Relaxed structures: Cd2Zn3Se3Te2

Biaxial strain was applied to Cd2Zn3Se3Te2 in the (11-20) plane. Positive strain is tensile. Indices refer to the conventional cell of the ordered crystal (R3m). The atoms and the rest of the lattice relaxed, so that the only stress is the imposed one.

Cd2Zn3Se3Te2 (R3m), relaxed in r2SCAN:
{"group": "R3m", "cell": {"a": 4.253, "c": 52.577}, "sites": [["Cd", "3a", 0, 0, 0.3994], ["Cd", "3a", 0, 0, 0.5972], ["Se", "3a", 0, 0, 0.1533], ["Se", "3a", 0, 0, 0.5468], ["Se", "3a", 0, 0, 0.9488], ["Te", "3a", 0, 0, 0.3461], ["Te", "3a", 0, 0, 0.7565], ["Zn", "3a", 0, 0, 0.2], ["Zn", "3a", 0, 0, 0.8066], ["Zn", "3a", 0, 0, 0.9952]]}

Cd2Zn3Se3Te2 (R3m), relaxed in HISS+SOC:
{"group": "R3m", "cell": {"a": 4.244, "c": 52.435}, "sites": [["Cd", "3a", 0, 0, 0.4027], ["Cd", "3a", 0, 0, 0.6006], ["Se", "3a", 0, 0, 0.0513], ["Se", "3a", 0, 0, 0.453], ["Se", "3a", 0, 0, 0.8467], ["Te", "3a", 0, 0, 0.2437], ["Te", "3a", 0, 0, 0.6537], ["Zn", "3a", 0, 0, 0.0048], ["Zn", "3a", 0, 0, 0.1935], ["Zn", "3a", 0, 0, 0.8]]}

Cd2Zn3Se3Te2 (R3m), -1% biaxial strain in the (11-20) plane, relaxed in r2SCAN:
{"group": "Cm", "cell": {"a": 7.292, "b": 4.29, "c": 17.521, "beta": 97.97}, "sites": [["Cd", "2a", 0.0953, 0.5, 0.7918], ["Cd", "2a", 0.3959, 0, 0.1983], ["Se", "2a", 0.0486, 0.5, 0.6398], ["Se", "2a", 0.1535, 0, 0.4597], ["Se", "2a", 0.4497, 0.5, 0.8459], ["Te", "2a", 0.2563, 0.5, 0.2695], ["Te", "2a", 0.3484, 0, 0.0381], ["Zn", "2a", 0.2011, 0, 0.6005], ["Zn", "2a", 0.3058, 0.5, 0.4205], ["Zn", "2a", 0.4954, 0.5, 0.9859]]}

Cd2Zn3Se3Te2 (R3m), -1% biaxial strain in the (11-20) plane, relaxed in PBEsol:
{"group": "Cm", "cell": {"a": 7.236, "b": 4.259, "c": 17.379, "beta": 97.98}, "sites": [["Cd", "2a", 0.0953, 0.5, 0.7917], ["Cd", "2a", 0.3966, 0, 0.1982], ["Se", "2a", 0.0486, 0.5, 0.6398], ["Se", "2a", 0.1532, 0, 0.4594], ["Se", "2a", 0.4497, 0.5, 0.8457], ["Te", "2a", 0.2569, 0.5, 0.2693], ["Te", "2a", 0.3484, 0, 0.0383], ["Zn", "2a", 0.2009, 0, 0.6008], ["Zn", "2a", 0.3054, 0.5, 0.4206], ["Zn", "2a", 0.4952, 0.5, 0.9861]]}

Cd2Zn3Se3Te2 (R3m), -1% biaxial strain in the (11-20) plane, relaxed in HSE06:
{"group": "Cm", "cell": {"a": 7.325, "b": 4.308, "c": 17.572, "beta": 97.99}, "sites": [["Cd", "2a", 0.0956, 0.5, 0.7923], ["Cd", "2a", 0.3965, 0, 0.1987], ["Se", "2a", 0.0486, 0.5, 0.6405], ["Se", "2a", 0.1536, 0, 0.4594], ["Se", "2a", 0.4494, 0.5, 0.8455], ["Te", "2a", 0.2562, 0.5, 0.2685], ["Te", "2a", 0.3482, 0, 0.0386], ["Zn", "2a", 0.2009, 0, 0.6006], ["Zn", "2a", 0.3059, 0.5, 0.4199], ["Zn", "2a", 0.4951, 0.5, 0.9861]]}

Cd2Zn3Se3Te2 (R3m), -1% biaxial strain in the (11-20) plane, relaxed in HISS+SOC:
{"group": "Cm", "cell": {"a": 7.276, "b": 4.28, "c": 17.473, "beta": 97.98}, "sites": [["Cd", "2a", 0.0955, 0.5, 0.7922], ["Cd", "2a", 0.3963, 0, 0.1986], ["Se", "2a", 0.0487, 0.5, 0.6405], ["Se", "2a", 0.1537, 0, 0.4595], ["Se", "2a", 0.4494, 0.5, 0.8455], ["Te", "2a", 0.2562, 0.5, 0.2687], ["Te", "2a", 0.3483, 0, 0.0384], ["Zn", "2a", 0.201, 0, 0.6006], ["Zn", "2a", 0.3059, 0.5, 0.42], ["Zn", "2a", 0.4951, 0.5, 0.986]]}

Cd2Zn3Se3Te2 (R3m), -0.5% biaxial strain in the (11-20) plane, relaxed in r2SCAN:
{"group": "Cm", "cell": {"a": 7.328, "b": 4.271, "c": 17.609, "beta": 97.97}, "sites": [["Cd", "2a", 0.0963, 0.5, 0.7916], ["Cd", "2a", 0.3977, 0, 0.1982], ["Se", "2a", 0.0476, 0.5, 0.6401], ["Se", "2a", 0.1534, 0, 0.4599], ["Se", "2a", 0.4492, 0.5, 0.8461], ["Te", "2a", 0.2564, 0.5, 0.2696], ["Te", "2a", 0.3472, 0, 0.0383], ["Zn", "2a", 0.2005, 0, 0.6002], ["Zn", "2a", 0.3062, 0.5, 0.4202], ["Zn", "2a", 0.4953, 0.5, 0.9858]]}

Cd2Zn3Se3Te2 (R3m), -0.5% biaxial strain in the (11-20) plane, relaxed in PBEsol:
{"group": "Cm", "cell": {"a": 7.273, "b": 4.239, "c": 17.467, "beta": 97.98}, "sites": [["Cd", "2a", 0.0962, 0.5, 0.7916], ["Cd", "2a", 0.398, 0, 0.1981], ["Se", "2a", 0.0476, 0.5, 0.64], ["Se", "2a", 0.1532, 0, 0.4596], ["Se", "2a", 0.4492, 0.5, 0.846], ["Te", "2a", 0.2568, 0.5, 0.2693], ["Te", "2a", 0.3473, 0, 0.0385], ["Zn", "2a", 0.2005, 0, 0.6006], ["Zn", "2a", 0.3061, 0.5, 0.4203], ["Zn", "2a", 0.4952, 0.5, 0.986]]}

Cd2Zn3Se3Te2 (R3m), -0.5% biaxial strain in the (11-20) plane, relaxed in HSE06:
{"group": "Cm", "cell": {"a": 7.362, "b": 4.289, "c": 17.661, "beta": 97.99}, "sites": [["Cd", "2a", 0.0964, 0.5, 0.7921], ["Cd", "2a", 0.398, 0, 0.1985], ["Se", "2a", 0.0477, 0.5, 0.6407], ["Se", "2a", 0.1534, 0, 0.4595], ["Se", "2a", 0.449, 0.5, 0.8458], ["Te", "2a", 0.2562, 0.5, 0.2686], ["Te", "2a", 0.3472, 0, 0.0388], ["Zn", "2a", 0.2005, 0, 0.6003], ["Zn", "2a", 0.3062, 0.5, 0.4196], ["Zn", "2a", 0.4952, 0.5, 0.986]]}

Cd2Zn3Se3Te2 (R3m), -0.5% biaxial strain in the (11-20) plane, relaxed in HISS+SOC:
{"group": "Cm", "cell": {"a": 7.313, "b": 4.262, "c": 17.561, "beta": 97.98}, "sites": [["Cd", "2a", 0.0964, 0.5, 0.7921], ["Cd", "2a", 0.3979, 0, 0.1984], ["Se", "2a", 0.0478, 0.5, 0.6407], ["Se", "2a", 0.1535, 0, 0.4597], ["Se", "2a", 0.449, 0.5, 0.8457], ["Te", "2a", 0.2562, 0.5, 0.2687], ["Te", "2a", 0.3473, 0, 0.0386], ["Zn", "2a", 0.2005, 0, 0.6003], ["Zn", "2a", 0.3063, 0.5, 0.4198], ["Zn", "2a", 0.4952, 0.5, 0.9858]]}

Cd2Zn3Se3Te2 (R3m), +0.5% biaxial strain in the (11-20) plane, relaxed in r2SCAN:
{"group": "Cm", "cell": {"a": 7.402, "b": 4.235, "c": 17.786, "beta": 97.97}, "sites": [["Cd", "2a", 0.098, 0.5, 0.7914], ["Cd", "2a", 0.4008, 0, 0.198], ["Se", "2a", 0.0461, 0.5, 0.6405], ["Se", "2a", 0.1532, 0, 0.4602], ["Se", "2a", 0.4484, 0.5, 0.8466], ["Te", "2a", 0.2565, 0.5, 0.2697], ["Te", "2a", 0.3453, 0, 0.0386], ["Zn", "2a", 0.1996, 0, 0.5998], ["Zn", "2a", 0.3069, 0.5, 0.4196], ["Zn", "2a", 0.4953, 0.5, 0.9856]]}

Cd2Zn3Se3Te2 (R3m), +0.5% biaxial strain in the (11-20) plane, relaxed in PBEsol:
{"group": "Cm", "cell": {"a": 7.346, "b": 4.201, "c": 17.642, "beta": 97.98}, "sites": [["Cd", "2a", 0.098, 0.5, 0.7914], ["Cd", "2a", 0.4006, 0, 0.1978], ["Se", "2a", 0.0461, 0.5, 0.6405], ["Se", "2a", 0.1532, 0, 0.4599], ["Se", "2a", 0.4483, 0.5, 0.8465], ["Te", "2a", 0.2562, 0.5, 0.2694], ["Te", "2a", 0.3453, 0, 0.0389], ["Zn", "2a", 0.1998, 0, 0.6001], ["Zn", "2a", 0.3071, 0.5, 0.4197], ["Zn", "2a", 0.4954, 0.5, 0.9857]]}

Cd2Zn3Se3Te2 (R3m), +0.5% biaxial strain in the (11-20) plane, relaxed in HSE06:
{"group": "Cm", "cell": {"a": 7.436, "b": 4.254, "c": 17.839, "beta": 97.99}, "sites": [["Cd", "2a", 0.0992, 0.5, 0.8017], ["Cd", "2a", 0.4019, 0, 0.2081], ["Se", "2a", 0.0517, 0, 0.1538], ["Se", "2a", 0.3469, 0.5, 0.5402], ["Se", "2a", 0.4536, 0, 0.3588], ["Te", "2a", 0.1545, 0.5, 0.9609], ["Te", "2a", 0.2439, 0, 0.7313], ["Zn", "2a", 0.0046, 0, 0.0143], ["Zn", "2a", 0.1934, 0, 0.5809], ["Zn", "2a", 0.3003, 0.5, 0.4001]]}

Cd2Zn3Se3Te2 (R3m), +0.5% biaxial strain in the (11-20) plane, relaxed in HISS+SOC:
{"group": "Cm", "cell": {"a": 7.387, "b": 4.227, "c": 17.737, "beta": 97.98}, "sites": [["Cd", "2a", 0.0981, 0.5, 0.7919], ["Cd", "2a", 0.4008, 0, 0.1982], ["Se", "2a", 0.0464, 0.5, 0.6412], ["Se", "2a", 0.1531, 0, 0.46], ["Se", "2a", 0.4483, 0.5, 0.8462], ["Te", "2a", 0.2562, 0.5, 0.2688], ["Te", "2a", 0.3455, 0, 0.039], ["Zn", "2a", 0.1997, 0, 0.5999], ["Zn", "2a", 0.3067, 0.5, 0.4192], ["Zn", "2a", 0.4954, 0.5, 0.9856]]}

Cd2Zn3Se3Te2 (R3m), +1% biaxial strain in the (11-20) plane, relaxed in r2SCAN:
{"group": "Cm", "cell": {"a": 7.439, "b": 4.218, "c": 17.875, "beta": 97.97}, "sites": [["Cd", "2a", 0.0989, 0.5, 0.7913], ["Cd", "2a", 0.4021, 0, 0.1979], ["Se", "2a", 0.0455, 0.5, 0.6408], ["Se", "2a", 0.1531, 0, 0.4603], ["Se", "2a", 0.4481, 0.5, 0.8468], ["Te", "2a", 0.2564, 0.5, 0.2697], ["Te", "2a", 0.3444, 0, 0.0388], ["Zn", "2a", 0.1991, 0, 0.5996], ["Zn", "2a", 0.307, 0.5, 0.4194], ["Zn", "2a", 0.4953, 0.5, 0.9855]]}

Cd2Zn3Se3Te2 (R3m), +1% biaxial strain in the (11-20) plane, relaxed in PBEsol:
{"group": "Cm", "cell": {"a": 7.382, "b": 4.184, "c": 17.73, "beta": 97.98}, "sites": [["Cd", "2a", 0.0982, 0.5, 0.8023], ["Cd", "2a", 0.4012, 0, 0.2087], ["Se", "2a", 0.0521, 0, 0.1533], ["Se", "2a", 0.3468, 0.5, 0.54], ["Se", "2a", 0.4545, 0, 0.3592], ["Te", "2a", 0.1556, 0.5, 0.961], ["Te", "2a", 0.244, 0, 0.7306], ["Zn", "2a", 0.0045, 0, 0.0144], ["Zn", "2a", 0.1925, 0, 0.5805], ["Zn", "2a", 0.3004, 0.5, 0.4]]}

Cd2Zn3Se3Te2 (R3m), +1% biaxial strain in the (11-20) plane, relaxed in HSE06:
{"group": "Cm", "cell": {"a": 7.473, "b": 4.238, "c": 17.927, "beta": 97.99}, "sites": [["Cd", "2a", 0.098, 0.5, 0.8018], ["Cd", "2a", 0.4012, 0, 0.2081], ["Se", "2a", 0.0521, 0, 0.1536], ["Se", "2a", 0.3471, 0.5, 0.54], ["Se", "2a", 0.4541, 0, 0.3586], ["Te", "2a", 0.1551, 0.5, 0.9607], ["Te", "2a", 0.244, 0, 0.7313], ["Zn", "2a", 0.0043, 0, 0.0144], ["Zn", "2a", 0.1933, 0, 0.5812], ["Zn", "2a", 0.3007, 0.5, 0.4002]]}

Cd2Zn3Se3Te2 (R3m), +1% biaxial strain in the (11-20) plane, relaxed in HISS+SOC:
{"group": "Cm", "cell": {"a": 7.423, "b": 4.21, "c": 17.825, "beta": 97.98}, "sites": [["Cd", "2a", 0.0988, 0.5, 0.7918], ["Cd", "2a", 0.402, 0, 0.1981], ["Se", "2a", 0.0458, 0.5, 0.6414], ["Se", "2a", 0.153, 0, 0.4601], ["Se", "2a", 0.4479, 0.5, 0.8464], ["Te", "2a", 0.256, 0.5, 0.2688], ["Te", "2a", 0.3449, 0, 0.0391], ["Zn", "2a", 0.1993, 0, 0.5997], ["Zn", "2a", 0.3067, 0.5, 0.419], ["Zn", "2a", 0.4956, 0.5, 0.9855]]}

Cd2Zn3Se3Te2 (R3m), +1% biaxial strain in the (11-20) plane, other dimensions held, relaxed in r2SCAN:
{"group": "Cm", "cell": {"a": 7.439, "b": 4.252, "c": 17.875, "beta": 97.97}, "sites": [["Cd", "2a", 0.0982, 0.5, 0.7916], ["Cd", "2a", 0.4009, 0, 0.1981], ["Se", "2a", 0.0462, 0.5, 0.6407], ["Se", "2a", 0.1532, 0, 0.4602], ["Se", "2a", 0.4484, 0.5, 0.8467], ["Te", "2a", 0.2564, 0.5, 0.2695], ["Te", "2a", 0.3453, 0, 0.0386], ["Zn", "2a", 0.1995, 0, 0.5997], ["Zn", "2a", 0.3067, 0.5, 0.4194], ["Zn", "2a", 0.4954, 0.5, 0.9856]]}

Cd2Zn3Se3Te2 (R3m), +1% biaxial strain in the (11-20) plane, other dimensions held, relaxed in PBEsol:
{"group": "Cm", "cell": {"a": 7.382, "b": 4.22, "c": 17.73, "beta": 97.98}, "sites": [["Cd", "2a", 0.0982, 0.5, 0.7916], ["Cd", "2a", 0.4006, 0, 0.1979], ["Se", "2a", 0.0462, 0.5, 0.6408], ["Se", "2a", 0.1532, 0, 0.4599], ["Se", "2a", 0.4484, 0.5, 0.8466], ["Te", "2a", 0.256, 0.5, 0.2691], ["Te", "2a", 0.3453, 0, 0.0389], ["Zn", "2a", 0.1998, 0, 0.6], ["Zn", "2a", 0.3069, 0.5, 0.4194], ["Zn", "2a", 0.4955, 0.5, 0.9858]]}

Cd2Zn3Se3Te2 (R3m), +1% biaxial strain in the (11-20) plane, other dimensions held, relaxed in HSE06:
{"group": "Cm", "cell": {"a": 7.473, "b": 4.272, "c": 17.927, "beta": 97.99}, "sites": [["Cd", "2a", 0.0983, 0.5, 0.7921], ["Cd", "2a", 0.4009, 0, 0.1984], ["Se", "2a", 0.0465, 0.5, 0.6414], ["Se", "2a", 0.1531, 0, 0.4599], ["Se", "2a", 0.4483, 0.5, 0.8463], ["Te", "2a", 0.256, 0.5, 0.2684], ["Te", "2a", 0.3455, 0, 0.0391], ["Zn", "2a", 0.1996, 0, 0.5998], ["Zn", "2a", 0.3064, 0.5, 0.4188], ["Zn", "2a", 0.4955, 0.5, 0.9858]]}

Cd2Zn3Se3Te2 (R3m), +1% biaxial strain in the (11-20) plane, other dimensions held, relaxed in HISS+SOC:
{"group": "Cm", "cell": {"a": 7.423, "b": 4.243, "c": 17.825, "beta": 97.98}, "sites": [["Cd", "2a", 0.0983, 0.5, 0.792], ["Cd", "2a", 0.4009, 0, 0.1983], ["Se", "2a", 0.0464, 0.5, 0.6414], ["Se", "2a", 0.1531, 0, 0.46], ["Se", "2a", 0.4483, 0.5, 0.8463], ["Te", "2a", 0.2561, 0.5, 0.2686], ["Te", "2a", 0.3455, 0, 0.039], ["Zn", "2a", 0.1995, 0, 0.5998], ["Zn", "2a", 0.3065, 0.5, 0.419], ["Zn", "2a", 0.4954, 0.5, 0.9856]]}
